Relaxed structures: CuAsTe3

In CuAsTe3, one As atom in 8 was replaced by S or Bi. All runs used one cell of 40 atoms, in which the atoms and the lattice relaxed.

CuAsTe3 (P21), relaxed in r2SCAN:
{"group": "P2_1", "cell": {"a": 4.262, "b": 7.056, "c": 9.671, "beta": 102.45}, "sites": [["As", "2a", 0.3568, 0.5403, 0.676], ["Cu", "2a", 0.0457, 0.4983, 0.1095], ["Te", "2a", 0.0658, 0.1378, 0.1399], ["Te", "2a", 0.2663, 0.8997, 0.5385], ["Te", "2a", 0.4003, 0.129, 0.7775]]}

CuAsTe3 (P21), relaxed in PBEsol:
{"group": "P2_1", "cell": {"a": 4.231, "b": 6.941, "c": 9.518, "beta": 102.61}, "sites": [["As", "2a", 0.3437, 0.5331, 0.6745], ["Cu", "2a", 0.0508, 0.5018, 0.1121], ["Te", "2a", 0.0679, 0.1389, 0.1396], ["Te", "2a", 0.2621, 0.8993, 0.5296], ["Te", "2a", 0.3942, 0.132, 0.7749]]}

CuAsTe3 (P21), relaxed in HSE06:
{"group": "P2_1", "cell": {"a": 4.29, "b": 6.993, "c": 9.628, "beta": 102.16}, "sites": [["As", "2a", 0.3883, 0.5326, 0.6741], ["Cu", "2a", 0.0239, 0.5007, 0.1128], ["Te", "2a", 0.0622, 0.1328, 0.1436], ["Te", "2a", 0.2602, 0.9043, 0.5358], ["Te", "2a", 0.4247, 0.1346, 0.7712]]}

CuAsTe3 (P21), relaxed in HISS:
{"group": "P2_1", "cell": {"a": 4.362, "b": 6.907, "c": 9.62, "beta": 101.94}, "sites": [["As", "2a", 0.4326, 0.524, 0.6752], ["Cu", "2a", 0.0128, 0.0032, 0.8846], ["Te", "2a", 0.0557, 0.1286, 0.1413], ["Te", "2a", 0.2553, 0.913, 0.535], ["Te", "2a", 0.4664, 0.1363, 0.7693]]}

S substituting for As in CuAsTe3 (P21), 1 in 8, relaxed in r2SCAN:
40
Lattice="-8.3484 -0.096 7.4991 -8.2594 -0.0258 -7.396 6.1592 -9.5098 0.0073" pbc="T T T"
As -4.264 -6.718 -6.644
Te -6.185 -2.395 -6.581
Te -2.182 -8.345 -6.116
Te -4.394 -5.322 -4.432
Cu -1.965 -8.498 -3.577
Cu -6.296 -8.661 -3.522
S -5.934 -2.087 -3.424
As -10.662 -3.32 -3.227
As -2.125 -2.803 -3.193
Te 0.103 -7.19 -2.928
Te -8.384 -7.494 -2.676
Te -4.155 -7.524 -2.673
Te -12.518 -1.452 -2.486
Te -8.048 -1.262 -2.535
Te -3.951 -0.889 -2.514
Te -2.213 -4.32 -0.995
Te -6.418 -4.738 -0.891
Te -10.54 -4.477 -0.754
As -4.466 -6.521 -0.068
Cu -8.041 -1.202 0.004
Cu -4.134 -1.131 0.028
Cu -12.488 -1.187 0.082
Cu -0.028 -1.06 0.081
As -8.289 -6.434 0.435
As -0.108 -6.769 0.688
Te -10.269 -2.233 0.818
Te -6.088 -2.57 0.851
Te -2.064 -2.35 0.914
Te -6.276 -8.29 1.038
Te -2.095 -8.451 1.164
Te 1.953 -8.454 1.334
Te -8.351 -5.157 2.834
Te -0.117 -5.374 2.924
Te -4.26 -4.956 3.037
Cu -6.098 -8.309 3.636
Cu -2.212 -8.588 3.712
As -6.315 -3.149 4.155
Te -4.092 -7.156 4.699
Te -8.473 -1.255 4.998
Te -6.427 -4.456 6.434

S substituting for As in CuAsTe3 (P21), 1 in 8, relaxed in PBEsol:
40
Lattice="-8.2845 0.0162 6.9794 -8.3113 -0.0098 -7.0117 6.2268 -9.3281 -0.0054" pbc="T T T"
As -4.144 -6.273 -6.664
Te -6.291 -2.453 -6.072
Te -2.077 -8.103 -6.031
Te -4.421 -4.866 -4.183
Te -8.063 -4.916 -4.141
Cu -6.217 -8.326 -3.456
Cu -2.039 -8.217 -3.522
As -10.377 -3.218 -3.365
As -2.1 -3.209 -3.365
S -6.213 -2.044 -3.303
Te -8.328 -7.256 -2.59
Te -4.138 -7.181 -2.595
Te 0.004 -7.111 -2.554
Te -12.426 -1.335 -2.517
Te -8.408 -1.153 -2.471
Te -4.045 -1.106 -2.48
Te -6.185 -4.474 -0.911
Te -10.344 -4.424 -0.746
Te -2.086 -4.442 -0.724
Cu -12.551 -1.162 0.012
Cu -8.281 -1.05 0.032
Cu 0.027 -1.115 0.041
Cu -4.187 -1.044 0.029
As -8.188 -6.318 0.098
As -4.232 -6.307 0.122
As 0.026 -6.259 0.351
Te -6.236 -2.276 0.828
Te -6.229 -8.127 0.935
Te -10.388 -2.166 0.901
Te -2.106 -2.187 0.914
Te -2.025 -8.059 0.998
Te 2.088 -8.062 1.045
Te -8.3 -4.895 2.71
Te -4.142 -4.914 2.743
Cu -2.09 -8.35 3.49
Cu -6.179 -8.118 3.474
As -6.22 -3.008 3.704
Te -4.07 -7.122 4.444
Te -8.348 -1.323 4.49
Te -6.191 -4.501 6.055

S substituting for As in CuAsTe3 (P21), 1 in 8, relaxed in HSE06:
40
Lattice="-8.337 -0.1233 7.5285 -8.2678 -0.0325 -7.4469 6.1385 -9.48 0.0287" pbc="T T T"
As -4.325 -6.725 -6.606
Te -6.207 -2.43 -6.62
Te -2.256 -8.299 -6.116
Te -4.443 -5.358 -4.369
Cu -1.944 -8.492 -3.567
Cu -6.346 -8.651 -3.518
S -5.852 -2.111 -3.457
As -10.701 -3.337 -3.228
As -2.112 -2.773 -3.214
Te 0.101 -7.108 -2.971
Te -4.173 -7.528 -2.652
Te -8.424 -7.431 -2.698
Te -7.951 -1.316 -2.57
Te -12.567 -1.51 -2.522
Te -3.931 -0.893 -2.546
Te -2.222 -4.304 -1.044
Te -6.466 -4.753 -0.898
Te -10.588 -4.484 -0.779
As -4.486 -6.515 -0.12
Cu -7.97 -1.229 -0.012
Cu -4.143 -1.161 0.02
Cu -12.504 -1.215 0.065
Cu -0.061 -1.062 0.098
As -8.296 -6.436 0.427
As -0.123 -6.762 0.714
Te -10.254 -2.262 0.759
Te -6.068 -2.677 0.875
Te -2.079 -2.424 0.913
Te -6.277 -8.231 0.996
Te -2.101 -8.416 1.156
Te 1.918 -8.415 1.366
Te -8.319 -5.158 2.794
Te -0.146 -5.358 2.935
Te -4.266 -4.954 3.118
Cu -6.072 -8.268 3.631
Cu -2.246 -8.566 3.72
As -6.323 -3.149 4.191
Te -4.096 -7.107 4.785
Te -8.475 -1.284 5.019
Te -6.446 -4.457 6.462

Bi substituting for As in CuAsTe3 (P21), 1 in 8, relaxed in r2SCAN:
40
Lattice="-8.5257 0.0126 7.1501 -8.552 0.0084 -7.1821 6.4155 -9.5276 0.0094" pbc="T T T"
As -4.228 -6.488 -6.909
Te -6.436 -2.053 -6.4
Te -2.177 -8.2 -6.161
Te -4.102 -5.184 -4.431
Cu -2.205 -8.461 -3.612
Cu -6.393 -8.441 -3.636
Bi -6.424 -3.215 -3.494
As -10.731 -2.969 -3.192
As -2.1 -2.982 -3.161
Te 0.001 -7.51 -2.704
Te -8.518 -7.395 -2.678
Te -4.294 -7.324 -2.684
Te -12.824 -1.264 -2.615
Te -8.679 -1.255 -2.578
Te -4.146 -1.274 -2.56
Te -10.636 -4.303 -0.738
Te -2.15 -4.33 -0.733
Te -6.387 -4.501 -0.57
Cu -12.779 -0.969 -0.073
Cu -8.555 -1.043 -0.02
Cu -4.276 -1.039 0.003
Cu -0.071 -1.005 -0.031
As 0.009 -6.59 0.308
As -4.312 -6.354 0.334
As -8.461 -6.417 0.403
Te -10.7 -2.08 0.914
Te -6.421 -2.128 0.888
Te -2.151 -2.12 0.935
Te -6.377 -8.174 1.005
Te -2.078 -8.226 0.987
Te 2.16 -8.21 0.989
Te -0.166 -5.255 2.77
Te -4.25 -5.115 2.824
Te -8.5 -5.209 2.878
Cu -6.342 -8.473 3.548
Cu -2.082 -8.483 3.541
As -6.38 -3.098 3.909
Te -4.217 -7.373 4.432
Te -8.521 -1.285 4.583
Te -6.376 -4.342 6.363

Bi substituting for As in CuAsTe3 (P21), 1 in 8, relaxed in PBEsol:
40
Lattice="-8.5035 0.0084 6.9913 -8.5057 0.0173 -6.994 6.3926 -9.3523 0.007" pbc="T T T"
As -4.212 -6.288 -6.799
Te -6.398 -2.069 -6.233
Te -2.15 -8.056 -6.011
Te -4.067 -5.001 -4.266
Cu -2.135 -8.262 -3.485
Cu -6.345 -8.246 -3.49
Bi -6.398 -3.096 -3.316
As -10.703 -2.963 -3.222
As -2.08 -2.99 -3.222
Te 0.026 -7.288 -2.59
Te -8.473 -7.243 -2.553
Te -4.234 -7.191 -2.56
Te -12.779 -1.249 -2.555
Te -8.657 -1.212 -2.472
Te -4.098 -1.227 -2.467
Te -10.599 -4.361 -0.689
Te -2.126 -4.389 -0.698
Te -6.362 -4.457 -0.52
Cu -12.745 -1.004 -0.031
Cu -0.05 -1.04 -0.026
Cu -8.549 -1.04 0.056
Cu -4.232 -1.03 0.065
As 0.024 -6.353 0.219
As -8.494 -6.327 0.292
As -4.208 -6.299 0.267
Te -10.672 -2.09 0.947
Te -6.393 -2.054 0.915
Te -2.124 -2.125 0.947
Te -6.356 -8.038 0.986
Te -2.082 -8.048 0.992
Te 2.159 -8.025 0.977
Te -0.207 -5.053 2.752
Te -8.483 -4.978 2.81
Te -4.251 -4.926 2.782
Cu -6.328 -8.267 3.508
Cu -2.091 -8.289 3.518
As -6.388 -3.051 3.696
Te -4.206 -7.206 4.39
Te -8.502 -1.282 4.446
Te -6.367 -4.408 6.224

Bi substituting for As in CuAsTe3 (P21), 1 in 8, relaxed in HSE06:
40
Lattice="-8.5651 0.0172 7.1776 -8.5312 0.0101 -7.1378 6.4261 -9.4929 -0.0195" pbc="T T T"
As -4.275 -6.413 -6.913
Te -6.347 -2.101 -6.37
Te -2.198 -8.148 -6.109
Te -4.079 -5.154 -4.435
Cu -6.396 -8.382 -3.607
Cu -2.216 -8.422 -3.532
Bi -6.392 -3.229 -3.517
As -10.709 -2.988 -3.132
As -2.058 -2.978 -3.128
Te 0.022 -7.487 -2.643
Te -8.516 -7.327 -2.599
Te -4.305 -7.22 -2.645
Te -12.807 -1.308 -2.593
Te -4.093 -1.309 -2.575
Te -8.674 -1.318 -2.546
Te -10.683 -4.254 -0.658
Te -2.195 -4.32 -0.706
Te -6.507 -4.48 -0.524
Cu -8.468 -1.059 0.03
Cu -12.727 -0.963 -0.026
Cu -4.197 -1.047 0.003
Cu -0.02 -1.021 -0.024
As -0.008 -6.57 0.294
As -4.52 -6.219 0.271
As -8.627 -6.428 0.492
Te -2.033 -8.157 0.95
Te -6.33 -2.169 0.947
Te -6.475 -8.081 1
Te 2.164 -8.135 0.951
Te -2.091 -2.16 0.975
Te -10.639 -2.059 0.985
Te -0.181 -5.236 2.794
Te -4.28 -5.038 2.808
Te -8.532 -5.224 2.955
Cu -2.087 -8.438 3.523
Cu -6.359 -8.426 3.56
As -6.33 -3.117 3.881
Te -4.236 -7.269 4.408
Te -8.536 -1.323 4.598
Te -6.426 -4.344 6.37
